Sc9WCo3P (P63/mmc)

The starting structure is that of Hf9W4As (P63/mmc), with the W on one of its sites replaced by Co, Hf replaced by Sc, and As replaced by P.

VASP relaxed the atoms and the lattice in PBE, with PBE PAW potentials (P, Sc_sv, Co, W_sv), a 520 eV cutoff, Gaussian smearing of 0.1 eV and 4×4×3 k-points along the computed cell's own vectors. The spins are collinear and spin–orbit coupling is left out, so no moment has an orbital part. An atom's moment is the part within a sphere round it, so the atoms' moments needn't add up to the cell's.

Computing times, on virtual CPUs of a shared Intel Xeon server
Method | k-points | Work | Runs | Total CPU time
PBE (VASP) | 4×4×3 | 1 cell of 28 atoms, relaxed | 5 | 6.6 h
A total includes any relaxation, mostly from another method's geometry, and further runs for band edges, spin states, other properties or references, whose cells and meshes can differ.

The PBE formation energy is against the pure elements, each relaxed by the same method, and has no fitted corrections. In a test on known compounds, such values lay typically 0.05 eV per atom from measured enthalpies, and over 0.18 in one case of ten. It doesn't show whether the crystal is stable against other compounds.

The crystal is hexagonal, P63/mmc (No. 194), with a = 8.475 Å, c = 8.392 Å. These and the sites are of the conventional cell, and the computed one has 28 atoms.

Element | Site | Position | Spin moment in PBE (μB)
P | 2c | 1/3, 2/3, 1/4 | 0.00
Sc | 12k | 0.1982, 0.3964, 0.0434 | 0.00
Sc | 6h | 0.5407, 0.0814, 1/4 | 0.00
Co | 6h | 0.2103, 0.1051, 1/4 | 0.00
W | 2a | 0, 0, 0 | 0.00

Net spin moment of the 28-atom cell: PBE gives 0.00 μB
Formation energy: PBE gives −0.363 eV/atom
Volume: PBE gives 18.64 Å³ per atom

In PBE the state given has no atom with a moment of 0.1 μB or more, and no gap or one of under 0.1 eV. Its spins started with sizes of 2.5 μB on Co. The crystal was first relaxed from a start with parallel spins, and two other patterns of signs were then tried at that geometry. Both ended with much the same moments as the first. An order that wasn't tried may lie lower. The relaxation kept the symmetry of the atoms and their starting spins. Any distortions of under 0.02 Å were then averaged out.